Relaxed structures: NiCl2

In NiCl2, every Ni atom was replaced by Co or Zn. Each began in the structure of NiCl2, and the atoms and the lattice relaxed within its symmetry.

ZnCl2 (R-3m), held on the lattice of NiCl2, relaxed in rev-vdW-DF2 (VASP):
{"group": "R-3m", "cell": {"a": 3.449, "c": 16.962}, "sites": [["Cl", "6c", 0, 0, 0.2505], ["Zn", "3a", 0, 0, 0]]}
